Relaxed structures: PbCdSSe

In PbCdSSe, every Cd atom was replaced by Mg or Zn. Each began in the structure of PbCdSSe, and the atoms and the lattice relaxed within its symmetry.

PbZnSSe (R3m), relaxed in PBE:
{"group": "R3m", "cell": {"a": 4.076, "c": 22.168}, "sites": [["Pb", "3a", 0, 0, 0.8907], ["S", "3a", 0, 0, 0.1571], ["Se", "3a", 0, 0, 0.3439], ["Zn", "3a", 0, 0, 0.0506]]}

PbZnSSe (R3m), held on the lattice of PbCdSSe, relaxed in PBE:
{"group": "R3m", "cell": {"a": 4.24, "c": 22.847}, "sites": [["Pb", "3a", 0, 0, 0.8859], ["S", "3a", 0, 0, 0.1576], ["Se", "3a", 0, 0, 0.3484], ["Zn", "3a", 0, 0, 0.0504]]}
